Magnetic moments of Lu2Co2Al (Fdd2)

The starting structure is that of Sr2Pd2Al (Fdd2), with Pd replaced by Co, and Sr replaced by Lu.

Method
VASP relaxed the atoms and the lattice in PBE, with PBE PAW potentials (Al, Co, Lu_3), a 520 eV cutoff, Gaussian smearing of 0.1 eV and 6×6×6 k-points along the computed cell's own vectors. The spins are collinear and spin–orbit coupling is left out, so no moment has an orbital part. An atom's moment is the part within a sphere round it, so the atoms' moments needn't add up to the cell's.

Computing times, on virtual CPUs of a shared server
Method | k-points | Work | Runs | Total CPU time
PBE (VASP) | 6×6×6 | 1 cell of 10 atoms, relaxed | 6 | 9 h
A total includes any relaxation, mostly from another method's geometry, and further runs for band edges, spin states, other properties or references, whose cells and meshes can differ.

The PBE formation energy is against the pure elements, each relaxed by the same method, and has no fitted corrections. In a test on known compounds, such values lay typically 0.05 eV per atom from measured enthalpies, and over 0.18 in one case of ten. It doesn't show whether the crystal is stable against other compounds.

Structure
The crystal is orthorhombic, Fdd2 (No. 43), with a = 9.581 Å, b = 14.094 Å, c = 5.238 Å. These and the sites are of the conventional cell, and the computed one has 10 atoms.

Element | Site | Position | Spin moment in PBE (μB)
Al | 8a | 0, 0, 0.0252 | 0.00
Co | 16b | 0.1692, 0.1221, 0.0111 | 0.00
Lu | 16b | 0.1693, 0.0490, 0.5297 | 0.00

Results
Property | Method and value
Net spin moment of the 10-atom cell | PBE gives 0.00 μB
Formation energy | PBE gives −0.398 eV/atom
Volume | PBE gives 17.68 Å³ per atom

In PBE the state given has no atom with a moment of 0.1 μB or more, and no gap or one of under 0.1 eV. Its spins started with sizes of 2.5 μB on Co. The crystal was first relaxed from a start with parallel spins, and two other patterns of signs were then tried at that geometry. Both ended with much the same moments as the first. An order that wasn't tried may lie lower. The relaxation kept the symmetry of the atoms and their starting spins. Any distortions of under 0.02 Å were then averaged out.